Relaxed structures: MgYGa

Films of MgYGa with (10-10) faces were cut to different thicknesses. Each has the bulk's composition, and bare surfaces. The in-plane lattice was held at the bulk's, and all atoms relaxed.

MgYGa (P-62m), relaxed in LDA (GPAW):
{"group": "P-62m", "cell": {"a": 7.121, "c": 4.338}, "sites": [["Ga", "1b", 0, 0, 0.5], ["Ga", "2c", "1/3", "2/3", 0], ["Mg", "3f", 0, 0.2439, 0], ["Y", "3g", 0, 0.5741, 0.5]]}

The (10-10) surface of MgYGa (P-62m), 6.2 Å film, relaxed in LDA (GPAW):
9
Lattice="7.1207 0 0 0 4.3374 0 0 0 18.2482" pbc="T T F"
Y 1.923 2.169 6.743
Ga 0.049 0 7.192
Mg 4.491 0 7.521
Mg 1.929 0 9.124
Ga 3.563 2.169 9.124
Y 6.503 2.169 9.124
Mg 4.491 0 10.728
Ga 0.049 0 11.056
Y 1.923 2.169 11.505

The (10-10) surface of MgYGa (P-62m), 12.3 Å film, relaxed in LDA (GPAW):
18
Lattice="7.1207 0 0 0 4.3374 0 0 0 24.4144" pbc="T T F"
Y 1.9 2.169 6.651
Ga 0.077 0 7.083
Mg 4.486 0 7.497
Mg 1.847 0 9.137
Ga 3.556 2.169 9.082
Y 6.536 2.169 9.098
Mg 4.445 0 10.606
Ga 0.003 0 11.193
Y 2.073 2.169 11.71
Y 5.633 2.169 12.704
Ga 3.563 0 13.221
Mg 0.884 0 13.808
Mg 5.407 0 15.277
Y 2.976 2.169 15.317
Ga 7.116 2.169 15.332
Mg 0.925 0 16.917
Ga 3.638 0 17.331
Y 5.46 2.169 17.764

The (10-10) surface of MgYGa (P-62m), 18.5 Å film, relaxed in LDA (GPAW):
27
Lattice="7.1207 0 0 0 4.3374 0 0 0 30.5805" pbc="T T F"
Y 1.905 2.169 6.634
Ga 0.079 0 7.063
Mg 4.483 0 7.483
Mg 1.84 0 9.127
Ga 3.548 2.169 9.08
Y 6.536 2.169 9.083
Mg 4.432 0 10.599
Ga 7.114 0 11.178
Y 2.059 2.169 11.709
Y 5.619 2.169 12.669
Ga 3.568 0 13.223
Mg 0.881 0 13.784
Mg 5.392 0 15.29
Ga 0.013 2.169 15.29
Y 3.032 2.169 15.29
Mg 0.881 0 16.797
Ga 3.568 0 17.357
Y 5.619 2.169 17.912
Y 2.059 2.169 18.871
Ga 7.114 0 19.403
Mg 4.432 0 19.982
Mg 1.84 0 21.453
Ga 3.548 2.169 21.5
Y 6.536 2.169 21.498
Mg 4.483 0 23.097
Ga 0.079 0 23.518
Y 1.905 2.169 23.946
